Relaxed structures: ZrNbO4

In ZrNbO4, every Nb atom was replaced by V, Ge, Sn or W. Each began in the structure of ZrNbO4, and the atoms and the lattice relaxed within its symmetry.

ZrSnO4 (P-4m2), unstable to distortion according to a learned potential, relaxed in PBEsol (VASP):
{"group": "P-4m2", "cell": {"a": 3.577, "c": 5.329}, "sites": [["O", "2g", 0, 0.5, 0.3146], ["O", "2g", 0, 0.5, 0.8118], ["Sn", "1a", 0, 0, 0], ["Zr", "1c", 0.5, 0.5, 0.5]]}

ZrGeO4 (P-4m2), held on the lattice of ZrNbO4, relaxed in PBEsol (VASP):
{"group": "P-4m2", "cell": {"a": 3.559, "c": 5.057}, "sites": [["Ge", "1a", 0, 0, 0], ["O", "2g", 0, 0.5, 0.3133], ["O", "2g", 0, 0.5, 0.8302], ["Zr", "1c", 0.5, 0.5, 0.5]]}
